Relaxed structures from a DFT study of vanadium (V, which isn't a vacancy) on Y's site in Y2O3 (Ia-3)

They can include metastable forms and reference structures, such as a clean host or a free molecule. Learned potentials proposed many of the starting structures, and made any amorphous part.

A periodic cell (O48VY31, charge +2), relaxed in r2SCAN:
80
Lattice="0 0 -10.6087 0 10.6087 0 10.6087 0 0" pbc="T T T"
V 0.01 0.027 -10.591
Y 7.976 2.255 -10.592
Y 2.659 3.002 -10.548
O 9.31 9.364 -9.836
O 3.849 1.389 -9.574
O 6.831 3.907 -9.579
O 1.485 6.749 -9.58
O 9.851 1.29 -9.374
O 6.357 6.819 -9.254
O 1.235 9.848 -9.319
O 1.034 3.848 -9.221
O 4.169 9.125 -9.242
O 6.751 1.032 -9.125
O 3.922 4.258 -9.113
O 9.238 6.432 -9.127
Y 0.018 7.983 -8.36
Y 5.335 2.665 -8.299
Y 2.998 0.059 -7.955
Y 7.622 5.324 -7.962
Y 8.349 10.575 -7.986
Y 2.31 5.337 -7.946
Y 0.062 2.662 -7.604
Y 5.283 7.958 -7.628
O 1.389 1.039 -6.761
O 9.249 4.252 -6.819
O 3.915 6.363 -6.79
O 9.575 9.119 -6.75
O 6.7 9.573 -6.837
O 4.256 1.498 -6.689
O 6.363 3.823 -6.695
O 1.031 6.832 -6.705
O 9.123 1.369 -6.444
O 1.497 3.924 -6.352
O 6.783 6.69 -6.367
O 3.79 9.25 -6.361
Y 2.664 2.311 -5.273
Y 7.956 2.984 -5.327
Y 5.302 5.304 -5.308
Y 10.606 5.309 -5.304
Y 2.648 7.624 -5.29
Y 7.944 8.293 -5.336
Y 5.304 10.607 -5.305
Y 10.607 10.607 -5.309
O 6.818 1.358 -4.253
O 9.106 6.683 -4.258
O 3.822 3.917 -4.248
O 1.484 9.239 -4.183
O 1.03 1.485 -3.858
O 9.573 3.774 -3.909
O 4.243 6.784 -3.922
O 6.353 9.109 -3.927
O 9.22 9.57 -3.852
O 3.907 1.033 -3.78
O 6.69 4.244 -3.828
O 1.357 6.36 -3.791
Y 5.322 2.65 -2.989
Y 10.552 7.958 -2.992
Y 2.983 5.284 -2.654
Y 8.293 5.276 -2.666
Y 7.613 10.548 -2.658
Y 2.25 0.013 -2.629
Y 10.578 2.628 -2.263
Y 5.273 7.944 -2.318
O 1.368 4.168 -1.487
O 6.683 6.353 -1.502
O 3.862 9.578 -1.493
O 6.433 1.484 -1.373
O 4.249 3.79 -1.361
O 9.567 6.757 -1.391
O 9.366 0.764 -1.294
O 0.787 9.305 -1.253
O 9.118 3.857 -1.034
O 3.773 6.701 -1.039
O 6.758 9.22 -1.043
O 1.285 1.238 -0.755
Y 7.955 7.615 -0.06
Y 5.304 5.307 -0.005
Y 10.606 5.304 -0.003
Y 2.618 8.353 -0.036
Y 5.302 10.605 -0.003

A periodic cell (O48VY31, atomic moments summing to 1.9 μB), relaxed in r2SCAN:
80
Lattice="0 0 -10.6087 0 10.6087 0 10.6087 0 0" pbc="T T T"
Y 8.005 2.24 -10.595
Y 2.632 2.976 -10.592
O 9.216 9.286 -9.69
O 3.836 1.385 -9.57
O 6.82 3.912 -9.575
O 1.49 6.718 -9.582
O 9.702 1.382 -9.294
O 1.04 3.834 -9.227
O 6.351 6.812 -9.243
O 4.225 9.121 -9.237
O 1.312 9.694 -9.214
O 6.715 1.03 -9.118
O 3.923 4.259 -9.113
O 9.234 6.38 -9.125
Y 0.015 8.001 -8.358
Y 5.321 2.655 -8.309
Y 2.978 0.02 -7.982
Y 2.302 5.323 -7.957
Y 7.615 5.314 -7.968
Y 8.354 10.58 -8.009
Y 0.026 2.633 -7.629
Y 5.293 7.964 -7.621
O 1.386 1.039 -6.776
O 9.239 4.253 -6.819
O 3.92 6.355 -6.794
O 6.689 9.568 -6.82
O 4.26 1.498 -6.688
O 6.354 3.815 -6.69
O 1.04 6.818 -6.693
O 9.577 9.116 -6.714
O 9.121 1.372 -6.393
O 1.499 3.926 -6.35
O 6.79 6.685 -6.357
O 3.793 9.24 -6.356
Y 10.606 0.001 -5.306
Y 2.657 2.304 -5.291
Y 7.964 2.988 -5.317
Y 5.302 5.303 -5.308
Y 10.607 5.305 -5.309
Y 2.643 7.62 -5.294
Y 7.951 8.304 -5.324
Y 5.302 10.607 -5.306
O 6.812 1.367 -4.259
O 3.814 3.923 -4.255
O 9.106 6.682 -4.262
O 1.484 9.238 -4.224
O 1.032 1.493 -3.898
O 9.568 3.792 -3.921
O 4.254 6.792 -3.925
O 6.348 9.109 -3.926
O 3.917 1.041 -3.792
O 6.686 4.255 -3.822
O 1.366 6.353 -3.796
O 9.221 9.567 -3.836
Y 5.316 2.645 -2.993
Y 10.585 7.975 -2.983
Y 8.304 5.283 -2.655
Y 2.251 0.024 -2.605
Y 2.991 5.297 -2.644
Y 7.63 10.591 -2.633
Y 10.588 2.606 -2.257
Y 5.283 7.954 -2.305
O 1.373 4.225 -1.49
O 6.683 6.35 -1.502
O 3.893 9.581 -1.495
O 9.293 0.916 -1.399
O 6.38 1.486 -1.376
O 4.253 3.794 -1.372
O 9.565 6.775 -1.388
O 0.908 9.224 -1.322
O 9.118 3.891 -1.029
O 3.788 6.696 -1.036
O 6.772 9.223 -1.045
O 1.387 1.321 -0.92
V 0 0.004 0.001
Y 5.304 -0.001 -0.002
Y 0 5.305 -0.004
Y 5.304 5.303 -0.004
Y 7.974 7.633 -0.019
Y 2.6 8.368 -0.022

A periodic cell (O48VY31, charge -2, atomic moments summing to 3.2 μB), relaxed in r2SCAN:
80
Lattice="0 0 -10.6087 0 10.6087 0 10.6087 0 0" pbc="T T T"
Y 5.304 0.019 -10.595
Y 7.986 2.265 -10.583
Y 0.015 5.306 -10.592
O 3.813 1.4 -9.563
O 6.789 3.928 -9.571
O 1.509 6.679 -9.573
O 9.14 9.236 -9.592
O 6.36 6.817 -9.251
O 9.583 1.471 -9.239
O 1.048 3.813 -9.211
O 3.914 4.32 -9.231
O 4.262 9.127 -9.24
O 6.678 1.038 -9.1
O 9.236 6.353 -9.122
O 1.37 9.586 -9.141
Y 5.22 2.727 -8.251
Y 0.027 7.988 -8.347
Y 7.616 5.303 -7.97
Y 2.984 10.602 -7.982
Y 8.345 10.602 -8.005
Y 2.36 5.222 -7.884
Y 10.602 2.63 -7.626
Y 5.309 7.969 -7.624
O 1.4 1.049 -6.798
O 9.225 4.267 -6.808
O 3.914 6.431 -6.823
O 6.703 9.554 -6.804
O 4.321 1.379 -6.696
O 6.43 3.787 -6.696
O 1.039 6.791 -6.683
O 9.587 9.11 -6.691
O 6.782 6.666 -6.366
O 9.128 1.372 -6.348
O 1.379 3.916 -6.289
O 3.803 9.226 -6.344
Y 2.728 2.361 -5.39
Y 5.211 5.212 -5.398
Y 0.019 0.017 -5.306
Y 7.969 2.987 -5.3
Y 10.584 5.314 -5.297
Y 2.639 7.618 -5.307
Y 7.956 8.293 -5.323
Y 5.313 10.584 -5.297
O 6.815 1.36 -4.25
O 1.487 9.237 -4.259
O 3.787 3.916 -4.178
O 9.089 6.689 -4.245
O 1.039 1.511 -3.933
O 9.554 3.808 -3.907
O 4.245 6.784 -3.944
O 6.365 9.089 -3.922
O 3.928 1.04 -3.82
O 6.665 4.245 -3.828
O 1.359 6.36 -3.794
O 9.229 9.571 -3.831
Y 5.303 2.641 -2.993
Y 10.603 7.987 -2.971
Y 8.292 5.288 -2.654
Y 2.264 0.028 -2.624
Y 2.986 5.312 -2.64
Y 7.639 10.604 -2.624
Y 10.601 2.605 -2.265
Y 5.287 7.957 -2.317
O 9.234 1.019 -1.468
O 1.37 4.262 -1.484
O 6.688 6.365 -1.522
O 3.919 9.589 -1.501
O 6.351 1.488 -1.374
O 4.265 3.803 -1.385
O 9.569 6.779 -1.381
O 1.018 9.142 -1.376
O 3.808 6.705 -1.054
O 1.47 1.371 -1.026
O 9.11 3.92 -1.022
O 6.778 9.23 -1.041
V 10.606 -0.001 -0.003
Y 2.628 2.985 -0.009
Y 5.312 5.313 -0.026
Y 7.986 7.64 -0.008
Y 2.604 8.346 -0.009

A periodic cell (O48VY31, charge -1, atomic moments summing to 2.7 μB), relaxed in r2SCAN:
80
Lattice="0 0 -10.6087 0 10.6087 0 10.6087 0 0" pbc="T T T"
Y 8.005 2.26 -10.604
Y 2.624 2.969 -10.602
O 3.829 1.384 -9.566
O 6.806 3.921 -9.57
O 1.49 6.692 -9.578
O 9.142 9.243 -9.6
O 9.596 1.466 -9.246
O 1.044 3.829 -9.227
O 6.354 6.807 -9.239
O 4.252 9.126 -9.233
O 6.692 1.033 -9.12
O 3.928 4.261 -9.11
O 9.229 6.355 -9.128
O 1.366 9.596 -9.143
Y 0.007 8.005 -8.351
Y 5.316 2.65 -8.309
Y 2.969 0.009 -7.985
Y 2.301 5.316 -7.961
Y 7.617 5.306 -7.97
Y 8.348 10.601 -8.009
Y 0.008 2.625 -7.641
Y 5.302 7.968 -7.622
O 1.383 1.045 -6.781
O 9.236 4.254 -6.81
O 3.926 6.354 -6.799
O 6.686 9.567 -6.81
O 4.261 1.501 -6.682
O 6.353 3.813 -6.684
O 1.041 6.806 -6.69
O 9.575 9.117 -6.696
O 9.125 1.378 -6.358
O 6.795 6.682 -6.356
O 3.801 9.237 -6.357
O 1.5 3.929 -6.35
Y -0.001 0 -5.307
Y 5.304 0 -5.307
Y 2.649 2.301 -5.295
Y 7.966 2.989 -5.309
Y 5.303 5.304 -5.307
Y 10.608 5.304 -5.307
Y 2.64 7.619 -5.305
Y 7.957 8.307 -5.319
O 6.806 1.371 -4.256
O 3.812 3.926 -4.258
O 9.106 6.679 -4.264
O 1.482 9.23 -4.256
O 1.032 1.491 -3.918
O 9.565 3.801 -3.924
O 4.253 6.795 -3.929
O 6.346 9.107 -3.932
O 3.92 1.041 -3.804
O 6.681 4.255 -3.816
O 1.37 6.355 -3.804
O 9.223 9.563 -3.833
Y 5.305 2.64 -2.992
Y 10.598 7.984 -2.973
Y 8.305 5.292 -2.653
Y 2.258 0.007 -2.605
Y 2.989 5.301 -2.644
Y 7.637 10.599 -2.628
Y 10.599 2.603 -2.262
Y 5.291 7.958 -2.304
O 9.24 1.013 -1.471
O 1.377 4.252 -1.485
O 6.678 6.347 -1.503
O 3.914 9.575 -1.494
O 6.354 1.482 -1.381
O 4.253 3.801 -1.374
O 9.562 6.779 -1.387
O 1.011 9.142 -1.368
O 1.463 1.364 -1.013
O 9.116 3.916 -1.036
O 3.8 6.687 -1.044
O 6.777 9.224 -1.048
Y 5.303 -0.001 -0.002
V 10.608 0 -0.002
Y 5.304 5.304 -0.002
Y 10.607 5.304 -0.002
Y 7.983 7.638 -0.011
Y 2.602 8.348 -0.01

A periodic cell (O48VY31, charge +1, atomic moments summing to 1 μB), relaxed in r2SCAN:
80
Lattice="0 0 -10.6087 0 10.6087 0 10.6087 0 0" pbc="T T T"
Y 7.999 2.25 -10.574
Y 2.638 2.99 -10.571
O 9.247 9.319 -9.741
O 3.838 1.391 -9.573
O 6.823 3.914 -9.572
O 1.479 6.75 -9.581
O 9.739 1.356 -9.319
O 1.234 9.819 -9.317
O 1.04 3.853 -9.224
O 6.353 6.82 -9.249
O 4.172 9.129 -9.241
O 6.72 1.033 -9.119
O 3.919 4.262 -9.115
O 9.232 6.408 -9.123
Y 10.607 7.997 -8.366
Y 5.325 2.665 -8.303
Y 2.983 0.054 -7.966
Y 2.302 5.337 -7.951
Y 7.616 5.32 -7.962
Y 8.355 10.589 -8.002
Y 0.032 2.644 -7.629
Y 5.283 7.965 -7.628
O 1.382 1.042 -6.772
O 9.241 4.254 -6.818
O 3.916 6.365 -6.791
O 6.688 9.568 -6.827
O 4.25 1.498 -6.693
O 6.355 3.821 -6.689
O 1.03 6.829 -6.701
O 9.575 9.122 -6.73
O 9.123 1.375 -6.408
O 1.496 3.929 -6.355
O 6.783 6.691 -6.363
O 3.785 9.252 -6.364
Y 5.304 0.003 -5.309
Y 10.603 0.004 -5.307
Y 2.656 2.314 -5.284
Y 7.961 2.988 -5.321
Y 5.301 5.307 -5.308
Y 10.604 5.308 -5.307
Y 2.639 7.627 -5.295
Y 7.946 8.302 -5.333
O 6.816 1.363 -4.251
O 3.818 3.923 -4.251
O 9.106 6.688 -4.256
O 1.481 9.24 -4.201
O 1.03 1.495 -3.882
O 9.568 3.785 -3.913
O 4.244 6.792 -3.925
O 6.351 9.117 -3.925
O 3.914 1.044 -3.79
O 6.684 4.25 -3.823
O 1.359 6.361 -3.794
O 9.219 9.573 -3.842
Y 5.319 2.649 -2.986
Y 10.565 7.97 -2.986
Y 2.983 5.292 -2.653
Y 8.296 5.28 -2.662
Y 2.252 0.024 -2.623
Y 7.62 10.565 -2.644
Y 10.592 2.615 -2.251
Y 5.278 7.95 -2.314
O 1.368 4.199 -1.489
O 6.679 6.353 -1.502
O 3.879 9.58 -1.497
O 6.421 1.484 -1.373
O 4.247 3.795 -1.365
O 9.565 6.765 -1.388
O 9.355 0.816 -1.31
O 0.857 9.275 -1.289
O 9.119 3.87 -1.035
O 3.776 6.702 -1.042
O 6.76 9.223 -1.045
O 1.338 1.282 -0.857
V 0.015 0.009 -0.005
Y 5.302 0.004 -0.004
Y 5.303 5.306 -0.003
Y 10.603 5.305 -0.003
Y 7.966 7.63 -0.039
Y 2.608 8.36 -0.041

A periodic cell (O48VY31, charge +2), relaxed in r2SCAN:
80
Lattice="0 0 -10.6087 0 10.6087 0 10.6087 0 0" pbc="T T T"
Y 2.599 3.005 -10.604
Y 5.313 5.279 -10.606
Y 7.967 7.613 -10.608
Y 5.319 10.544 -10.594
O 6.789 3.918 -9.555
O 9.205 9.236 -9.555
O 1.492 6.735 -9.544
O 4.302 9.055 -9.317
O 3.511 1.117 -9.181
O 9.563 1.497 -9.234
O 1.028 3.845 -9.245
O 6.35 6.794 -9.232
O 6.643 1.038 -9.112
O 3.913 4.176 -9.105
O 9.239 6.362 -9.1
O 1.6 9.702 -8.905
Y 10.597 7.917 -8.272
Y 5.301 2.632 -8.227
V 2.797 0.001 -7.958
Y 8.312 0 -7.959
Y 2.315 5.303 -7.96
Y 7.606 5.306 -7.959
Y 5.303 7.976 -7.691
Y 10.598 2.692 -7.646
O 1.598 0.905 -7.009
O 9.238 4.247 -6.819
O 3.911 6.434 -6.815
O 6.643 9.57 -6.808
O 6.35 3.814 -6.686
O 1.03 6.765 -6.674
O 9.563 9.113 -6.683
O 3.513 9.491 -6.736
O 4.301 1.55 -6.6
O 9.205 1.374 -6.362
O 1.49 3.875 -6.376
O 6.789 6.691 -6.363
Y 5.321 0.062 -5.324
Y 2.709 2.331 -5.292
Y 7.968 2.996 -5.309
Y 5.311 5.332 -5.313
Y 10.6 5.285 -5.299
Y 2.6 7.603 -5.313
Y 7.937 8.289 -5.31
Y 10.595 10.565 -5.274
O 6.797 1.367 -4.293
O 3.814 3.938 -4.26
O 9.125 6.686 -4.26
O 1.52 9.229 -4.266
O 1.05 1.485 -3.983
O 4.242 6.833 -3.954
O 9.564 3.804 -3.93
O 6.339 9.129 -3.934
O 3.94 1.038 -3.803
O 6.682 4.264 -3.827
O 1.392 6.354 -3.835
O 9.251 9.578 -3.817
Y 5.31 2.66 -2.987
Y 0.001 7.95 -2.978
Y 2.325 0 -2.654
Y 7.606 0.001 -2.655
Y 3.003 5.305 -2.655
Y 8.293 5.304 -2.655
Y 0.001 2.658 -2.33
Y 5.311 7.95 -2.321
O 9.252 1.03 -1.49
O 1.393 4.253 -1.476
O 6.683 6.345 -1.484
O 3.94 9.572 -1.508
O 6.338 1.48 -1.374
O 4.242 3.778 -1.355
O 9.563 6.806 -1.378
O 1.049 9.124 -1.325
O 1.519 1.381 -1.043
O 9.126 3.923 -1.048
O 3.814 6.672 -1.048
O 6.799 9.243 -1.016
Y 10.597 0.044 -0.034
Y 7.937 2.32 0
Y 10.601 5.325 -0.011
Y 2.711 8.281 -0.019

A periodic cell (O48VY31, atomic moments summing to 1.9 μB), relaxed in r2SCAN:
80
Lattice="0 0 -10.6087 0 10.6087 0 10.6087 0 0" pbc="T T T"
Y 0.039 0.032 -10.58
Y 5.275 0.003 -10.57
Y 2.64 2.977 -10.588
Y 7.961 7.623 -10.602
Y 2.671 8.341 -10.569
O 6.79 3.927 -9.565
O 1.499 6.707 -9.556
O 9.163 9.243 -9.565
O 3.682 1.29 -9.431
O 9.558 1.502 -9.229
O 1.038 3.822 -9.237
O 6.333 6.813 -9.234
O 4.25 9.171 -9.201
O 6.673 1.048 -9.114
O 3.92 4.238 -9.112
O 9.235 6.369 -9.105
O 1.493 9.653 -9.021
Y 5.275 2.619 -8.282
Y 0.035 7.983 -8.293
V 2.995 -0.001 -7.959
Y 8.306 0 -7.959
Y 2.307 5.304 -7.959
Y 7.609 5.305 -7.959
Y 0.035 2.626 -7.625
Y 5.276 7.99 -7.636
O 1.492 0.956 -6.896
O 9.235 4.24 -6.812
O 3.919 6.372 -6.806
O 6.673 9.561 -6.804
O 4.25 1.438 -6.717
O 6.333 3.796 -6.684
O 1.039 6.787 -6.681
O 9.559 9.107 -6.689
O 3.68 9.319 -6.489
O 9.162 1.366 -6.353
O 1.498 3.903 -6.361
O 6.79 6.681 -6.352
Y 2.671 2.268 -5.35
Y 7.96 2.985 -5.316
Y 5.3 5.31 -5.311
Y 10.607 5.294 -5.309
Y 2.64 7.632 -5.329
Y 7.95 8.298 -5.306
Y 0.039 10.578 -5.338
Y 5.275 10.606 -5.347
O 6.783 1.367 -4.285
O 3.808 3.918 -4.273
O 9.119 6.681 -4.261
O 1.501 9.221 -4.242
O 1.045 1.484 -3.965
O 9.56 3.806 -3.932
O 4.251 6.815 -3.939
O 6.337 9.114 -3.931
O 3.923 1.03 -3.83
O 6.681 4.257 -3.82
O 1.378 6.349 -3.823
O 9.239 9.569 -3.824
Y 5.298 2.646 -3.01
Y 0.001 7.96 -2.988
Y 2.309 0 -2.655
Y 7.604 0.001 -2.655
Y 2.993 5.304 -2.654
Y 8.297 5.304 -2.655
Y 0 2.649 -2.321
Y 5.297 7.963 -2.3
O 9.239 1.039 -1.485
O 1.378 4.26 -1.486
O 6.681 6.352 -1.49
O 3.923 9.58 -1.479
O 6.336 1.495 -1.378
O 4.25 3.794 -1.37
O 9.559 6.803 -1.377
O 1.045 9.126 -1.343
O 1.502 1.388 -1.067
O 9.12 3.928 -1.048
O 3.808 6.691 -1.036
O 6.784 9.241 -1.025
Y 7.95 2.31 -0.003
Y 5.301 5.298 0.001
Y 10.607 5.316 0

A periodic cell (O48VY31, charge -2, atomic moments summing to 2 μB), relaxed in r2SCAN:
80
Lattice="0 0 -10.6087 0 10.6087 0 10.6087 0 0" pbc="T T T"
Y 5.29 5.333 -10.6
Y 10.599 5.32 -10.598
Y 7.974 7.628 -10.589
Y 2.659 8.339 -10.571
Y 5.272 0.005 -10.542
O 3.95 1.526 -9.771
O 6.79 3.943 -9.586
O 1.497 6.7 -9.569
O 9.133 9.246 -9.566
O 9.563 1.506 -9.237
O 1.033 3.815 -9.242
O 6.344 6.83 -9.226
O 4.204 9.127 -9.168
O 1.387 9.667 -9.164
O 6.708 1.041 -9.101
O 3.911 4.302 -9.12
O 9.234 6.349 -9.112
Y 5.256 2.616 -8.321
Y 0.101 8.032 -8.236
Y 2.283 5.292 -7.961
Y 7.612 5.312 -7.957
Y 8.303 10.601 -7.952
V 2.704 10.168 -7.715
Y 0.037 2.609 -7.616
Y 5.275 7.996 -7.602
O 1.447 1.017 -6.864
O 9.229 4.23 -6.811
O 3.894 6.359 -6.816
O 6.686 9.575 -6.8
O 6.36 3.838 -6.705
O 0.957 6.65 -6.701
O 9.484 9.078 -6.693
O 4.369 1.585 -6.604
O 9.157 1.35 -6.355
O 1.497 3.88 -6.349
O 6.779 6.691 -6.342
O 3.886 9.244 -6.267
Y 2.683 2.267 -5.351
Y 2.557 7.673 -5.421
Y 0.124 10.497 -5.405
Y 5.312 0.033 -5.335
Y 7.951 2.974 -5.335
Y 5.275 5.312 -5.326
Y 10.602 5.258 -5.298
Y 7.945 8.299 -5.293
O 6.816 1.389 -4.254
O 3.795 3.928 -4.274
O 9.104 6.661 -4.256
O 1.52 9.202 -4.157
O 1.055 1.464 -3.956
O 9.532 3.784 -3.928
O 4.266 6.816 -3.939
O 6.358 9.131 -3.913
O 3.936 1.041 -3.784
O 6.672 4.271 -3.828
O 1.359 6.348 -3.841
O 9.25 9.546 -3.82
Y 5.304 2.658 -2.996
Y 0.001 7.956 -2.982
Y 7.625 0.002 -2.655
Y 2.995 5.34 -2.688
Y 8.286 5.298 -2.652
Y 2.31 0.007 -2.64
Y 0.001 2.641 -2.339
Y 5.296 7.977 -2.312
O 9.232 1.053 -1.499
O 1.361 4.289 -1.533
O 6.681 6.353 -1.494
O 3.924 9.574 -1.467
O 6.359 1.496 -1.386
O 4.272 3.871 -1.411
O 9.557 6.796 -1.376
O 1.03 9.118 -1.353
O 1.481 1.408 -1.065
O 9.116 3.924 -1.045
O 3.803 6.713 -1.045
O 6.811 9.232 -1.04
Y 0.008 0.023 0
Y 7.945 2.31 0.001
Y 2.665 3.021 -0.025

A periodic cell (O48VY31, charge -2, atomic moments summing to 3.2 μB), relaxed in r2SCAN:
80
Lattice="0 0 -10.6087 0 10.6087 0 10.6087 0 0" pbc="T T T"
Y 5.288 5.331 -10.601
Y 10.601 5.31 -10.607
Y 7.957 7.621 -10.603
Y 2.631 8.349 -10.578
Y 5.257 0.006 -10.531
O 3.963 1.536 -9.765
O 6.799 3.952 -9.584
O 1.49 6.684 -9.585
O 9.098 9.24 -9.576
O 9.563 1.51 -9.248
O 1.033 3.813 -9.243
O 6.338 6.832 -9.227
O 1.3 9.617 -9.228
O 6.71 1.042 -9.102
O 3.911 4.312 -9.122
O 9.238 6.363 -9.118
O 4.16 9.132 -9.135
Y 5.268 2.629 -8.321
Y 0.063 8.006 -8.28
Y 8.317 0.001 -7.962
Y 2.285 5.301 -7.965
Y 7.615 5.321 -7.958
V 2.672 10.021 -7.718
Y 0.052 2.597 -7.621
Y 5.272 8.003 -7.577
O 1.431 0.992 -6.832
O 9.248 4.24 -6.822
O 3.906 6.335 -6.807
O 6.709 9.581 -6.808
O 6.388 3.865 -6.706
O 0.975 6.696 -6.69
O 9.53 9.089 -6.689
O 4.438 1.683 -6.552
O 9.147 1.363 -6.352
O 1.507 3.887 -6.355
O 6.785 6.697 -6.34
O 3.947 9.205 -6.162
Y 2.695 2.258 -5.361
Y 2.608 7.642 -5.376
Y 0.091 10.543 -5.379
Y 5.329 0.056 -5.343
Y 7.955 2.991 -5.337
Y -0.001 5.261 -5.309
Y 5.283 5.299 -5.323
Y 7.948 8.308 -5.297
O 3.797 3.927 -4.26
O 9.107 6.663 -4.27
O 6.838 1.402 -4.232
O 1.501 9.207 -4.21
O 1.045 1.468 -3.947
O 9.541 3.793 -3.933
O 4.254 6.805 -3.936
O 6.367 9.128 -3.914
O 3.94 1.039 -3.784
O 6.675 4.268 -3.824
O 1.366 6.34 -3.832
O 9.243 9.556 -3.817
Y 5.303 2.654 -2.993
Y 10.607 7.953 -3.004
Y 2.31 0.004 -2.652
Y 3 5.328 -2.671
Y 8.288 5.303 -2.66
Y 7.607 10.606 -2.647
Y 0.003 2.647 -2.335
Y 5.29 7.98 -2.316
O 9.216 1.071 -1.518
O 1.361 4.284 -1.525
O 6.675 6.355 -1.502
O 3.919 9.572 -1.467
O 6.346 1.488 -1.373
O 4.27 3.862 -1.403
O 9.556 6.796 -1.386
O 1.024 9.123 -1.398
O 1.48 1.4 -1.073
O 9.109 3.931 -1.052
O 3.802 6.711 -1.04
O 6.79 9.225 -1.035
Y 10.599 0.02 -0.024
Y 7.939 2.313 -0.004
Y 2.667 3.008 -0.016

A periodic cell (O48VY31, charge -4, atomic moments summing to 3.2 μB), relaxed in r2SCAN:
80
Lattice="0 0 -10.6087 0 10.6087 0 10.6087 0 0" pbc="T T T"
Y 7.923 2.325 -10.593
Y 0.006 5.331 -10.57
Y 7.983 7.631 -10.581
Y 2.644 8.361 -10.557
Y 5.262 0.028 -10.509
O 3.968 1.583 -9.802
O 6.779 3.967 -9.589
O 1.508 6.695 -9.585
O 9.125 9.253 -9.575
O 9.546 1.514 -9.251
O 3.889 4.385 -9.251
O 1.354 9.701 -9.251
O 1.035 3.797 -9.231
O 6.346 6.847 -9.235
O 6.702 1.049 -9.088
O 9.225 6.334 -9.122
O 4.19 9.144 -9.14
Y 5.177 2.699 -8.278
Y 0.171 8.058 -8.208
Y 7.615 5.322 -7.957
Y 8.299 10.601 -7.956
Y 2.33 5.197 -7.881
Y 0.027 2.596 -7.607
Y 5.266 8.009 -7.575
V 2.628 10.003 -7.631
O 1.45 1.041 -6.884
O 9.212 4.233 -6.813
O 3.884 6.41 -6.831
O 6.713 9.564 -6.794
O 6.419 3.831 -6.715
O 0.942 6.595 -6.709
O 9.471 9.065 -6.692
O 4.492 1.517 -6.593
O 9.146 1.341 -6.364
O 6.769 6.675 -6.35
O 1.376 3.849 -6.279
O 3.98 9.19 -6.141
Y 2.765 2.293 -5.457
Y 2.523 7.697 -5.46
Y 5.192 5.242 -5.397
Y 0.179 10.477 -5.44
Y 5.343 0.016 -5.313
Y 7.946 2.968 -5.34
Y 10.577 5.251 -5.3
Y 7.946 8.281 -5.296
O 6.852 1.384 -4.215
O 3.779 3.907 -4.211
O 9.086 6.655 -4.242
O 1.521 9.199 -4.124
O 1.072 1.472 -3.965
O 9.507 3.781 -3.92
O 4.276 6.783 -3.934
O 6.398 9.114 -3.892
O 3.962 1.041 -3.786
O 6.66 4.253 -3.836
O 1.339 6.344 -3.839
O 9.255 9.533 -3.813
Y 5.301 2.656 -2.989
Y 0.004 7.955 -2.981
Y 2.32 0.03 -2.662
Y 8.27 5.294 -2.656
Y 2.998 5.355 -2.7
Y 7.635 10.602 -2.641
Y 0.012 2.646 -2.359
Y 5.285 7.98 -2.329
O 9.223 1.083 -1.518
O 1.354 4.3 -1.536
O 6.688 6.379 -1.512
O 3.93 9.59 -1.464
O 6.358 1.496 -1.371
O 4.283 3.886 -1.428
O 9.559 6.794 -1.372
O 1.021 9.127 -1.373
O 1.477 1.419 -1.084
O 3.805 6.736 -1.06
O 9.107 3.934 -1.043
O 6.806 9.238 -1.022
Y -0.001 0.03 -0.017
Y 2.665 3.046 -0.046
Y 5.292 5.355 -0.017

A periodic cell (O48VY31, charge -3, atomic moments summing to 2.5 μB), relaxed in r2SCAN:
80
Lattice="0 0 -10.6087 0 10.6087 0 10.6087 0 0" pbc="T T T"
Y 0.011 5.326 -10.589
Y 7.975 7.631 -10.592
Y 2.655 8.326 -10.58
Y 5.263 10.602 -10.536
O 3.955 1.532 -9.775
O 9.13 9.252 -9.561
O 6.812 3.934 -9.51
O 1.512 6.708 -9.548
O 9.563 1.522 -9.248
O 1.049 3.822 -9.227
O 6.353 6.821 -9.243
O 4.169 9.119 -9.154
O 1.381 9.67 -9.162
O 6.699 1.042 -9.113
O 3.928 4.302 -9.132
O 9.246 6.36 -9.101
Y 5.261 2.62 -8.318
Y 0.1 8.039 -8.225
Y 8.302 0.02 -7.969
Y 2.297 5.287 -7.96
Y 7.615 5.32 -7.956
V 2.679 10.156 -7.706
Y 0.039 2.609 -7.621
Y 5.278 8 -7.614
O 1.46 1.009 -6.862
O 9.238 4.233 -6.81
O 3.885 6.383 -6.829
O 6.684 9.589 -6.808
O 6.353 3.847 -6.713
O 0.95 6.645 -6.692
O 9.476 9.082 -6.69
O 4.375 1.6 -6.592
O 9.167 1.353 -6.36
O 6.77 6.706 -6.361
O 1.504 3.878 -6.336
O 3.877 9.258 -6.271
Y 7.946 2.99 -5.35
Y 2.545 7.682 -5.422
Y 0.127 10.492 -5.406
Y 5.311 0.053 -5.322
Y 2.706 2.275 -5.323
Y 5.269 5.321 -5.343
Y 10.584 5.256 -5.279
Y 7.938 8.29 -5.29
O 3.808 3.943 -4.273
O 9.085 6.647 -4.256
O 6.839 1.401 -4.25
O 1.51 9.201 -4.145
O 1.063 1.458 -3.955
O 4.252 6.831 -3.953
O 9.528 3.76 -3.915
O 6.684 4.32 -3.943
O 6.35 9.135 -3.923
O 3.95 1.042 -3.769
O 1.349 6.349 -3.84
O 9.247 9.534 -3.824
Y 10.584 7.933 -2.979
Y 5.39 2.724 -2.94
Y 2.991 5.343 -2.69
Y 7.609 10.592 -2.652
Y 2.32 0.011 -2.634
Y 8.233 5.208 -2.583
Y 0.017 2.645 -2.324
Y 5.289 7.978 -2.315
O 9.219 1.054 -1.521
O 1.372 4.301 -1.532
O 6.692 6.43 -1.515
O 3.912 9.558 -1.458
O 6.304 1.37 -1.394
O 4.196 3.854 -1.425
O 9.555 6.777 -1.363
O 1.013 9.11 -1.35
O 1.477 1.401 -1.059
O 3.813 6.698 -1.056
O 9.235 3.909 -0.992
O 6.807 9.221 -1.029
Y 7.876 2.361 -0.087
Y 5.373 5.249 -0.076
Y 10.598 0.036 0.001
Y 2.666 3.022 -0.02
